LaPdZn2Si (Imm2)

LaPdZn2Si was built from LaAuZn2Si (Imm2) by replacing Au by Pd.

Method
VASP relaxed the cell in r2SCAN, with PBE PAW potentials (Si, Zn, Pd, La), a 500 eV cutoff, Gaussian smearing of 0.1 eV. A copy was also relaxed with PBEsol (GPAW) and the machine-learned potential PET-OMAD-S.

Computing times, on virtual CPUs of a shared Intel Xeon server
Method | k-points | One run
r2SCAN (VASP) | 9×9×9 | not given
r2SCAN (GPAW) | 9×9×9 | 19 min on 8 CPUs
PBEsol (GPAW) | 9×9×9 | 4.9 min on 4 CPUs
mBEEF (VASP) | 9×9×9 | not given
PET-OMAD-S | n/a | under 1 s on 1 CPU
One run is the wall time to compute the 5-atom cell from scratch, at fixed geometry with those k-points, plus any analysis of its bands, orbitals and charges, which differs between methods.

The density of states is a broadened average over interpolated bands, and can be 20% or more from the value at the Fermi level itself.

Structure
The crystal is orthorhombic (Imm2). Its primitive cell in fractional coordinates:
a, b, c = 4.271, 4.336, 5.927 Å; α, β, γ = 111.46°, 111.12°, 90°
Si 0.6219 0.6219 0.2438
Zn 0.381 0.381 0.762
Zn 0.2487 0.7487 0.4975
La 0.0005 0.0005 0.001
Pd 0.7372 0.2372 0.4744

Properties
Property | Method and value
Formation energy (eV/atom) | r2SCAN gives −0.658, PBEsol gives −0.623, PET-OMAD-S gives −0.630
Volume per atom (Å³) | r2SCAN gives 18.84, PBEsol gives 18.34, PET-OMAD-S gives 18.18
Bulk modulus (GPa) | PET-OMAD-S gives 94
Density of states at E_F (states/eV per atom) | r2SCAN gives 0.46, PBEsol gives 0.52

It has no band gap in r2SCAN.

Stability
At 0 K, PET-OMAD-S finds no imaginary vibration in a supercell of 40 atoms.